Relaxed structures: Nb3Te2

In Nb3Te2, a fraction x of the Te atoms was replaced by Se. Every composition used one cell of 15 atoms with 6 of these sites, and the atoms and the lattice relaxed.

Nb3Te2 (Fmmm), relaxed in r2SCAN+D3(BJ) (VASP):
{"group": "Fmmm", "cell": {"a": 4.938, "b": 4.941, "c": 18.195}, "sites": [["Nb", "4b", 0, 0, 0.5], ["Nb", "8i", 0, 0, 0.0828], ["Te", "8i", 0, 0, 0.3364]]}

Nb3Te2 (Fmmm), relaxed in rev-vdW-DF2 (VASP):
{"group": "Fmmm", "cell": {"a": 4.941, "b": 4.945, "c": 18.291}, "sites": [["Nb", "4a", 0, 0, 0], ["Nb", "8i", 0, 0, 0.4183], ["Te", "8i", 0, 0, 0.1642]]}

Nb9Te4Se2 (C2/m), relaxed in rev-vdW-DF2 (VASP):
{"group": "C2/m", "cell": {"a": 14.701, "b": 4.894, "c": 11.562, "beta": 129.14}, "sites": [["Nb", "2a", 0, 0, 0], ["Nb", "4i", 0.0833, 0, 0.8279], ["Nb", "4i", 0.0859, 0.5, 0.169], ["Nb", "4i", 0.1645, 0.5, 0.9955], ["Nb", "4i", 0.2499, 0.5, 0.8314], ["Se", "4i", 0.183, 0, 0.6974], ["Te", "4i", 0.0005, 0.5, 0.3396], ["Te", "4i", 0.1684, 0, 0.3372]]}

Nb3TeSe (Fmm2), relaxed in rev-vdW-DF2 (VASP):
{"group": "Fmm2", "cell": {"a": 4.869, "b": 14.642, "c": 17.68}, "sites": [["Nb", "4a", 0, 0, 0.411], ["Nb", "4a", 0, 0, 0.5844], ["Nb", "4a", 0, 0, 0.9965], ["Nb", "8c", 0, 0.1647, 0.0861], ["Nb", "8c", 0, 0.1668, 0.5008], ["Nb", "8c", 0, 0.1688, 0.9122], ["Se", "4a", 0, 0, 0.1525], ["Se", "8c", 0, 0.1669, 0.3441], ["Te", "4a", 0, 0, 0.8262], ["Te", "8c", 0, 0.1658, 0.6715]]}

Nb9TeSe5 (Fmm2), relaxed in rev-vdW-DF2 (VASP):
{"group": "Fmm2", "cell": {"a": 4.824, "b": 14.499, "c": 17.126}, "sites": [["Nb", "4a", 0, 0, 0.0007], ["Nb", "4a", 0, 0, 0.4084], ["Nb", "4a", 0, 0, 0.5896], ["Nb", "8c", 0, 0.1665, 0.9073], ["Nb", "8c", 0, 0.1667, 0.4986], ["Nb", "8c", 0, 0.1683, 0.0895], ["Se", "4a", 0, 0, 0.838], ["Se", "8c", 0, 0.1673, 0.6607], ["Se", "8c", 0, 0.1674, 0.3363], ["Te", "4a", 0, 0, 0.1784]]}

Nb3Se2 (Fmmm), relaxed in r2SCAN+D3(BJ) (VASP):
{"group": "Fmmm", "cell": {"a": 4.79, "b": 4.8, "c": 16.717}, "sites": [["Nb", "4a", 0, 0, 0], ["Nb", "8i", 0, 0, 0.4058], ["Se", "8i", 0, 0, 0.1657]]}

Nb3Se2 (Fmmm), relaxed in rev-vdW-DF2 (VASP):
{"group": "Fmmm", "cell": {"a": 4.802, "b": 4.811, "c": 16.772}, "sites": [["Nb", "4a", 0, 0, 0], ["Nb", "8i", 0, 0, 0.4066], ["Se", "8i", 0, 0, 0.1662]]}
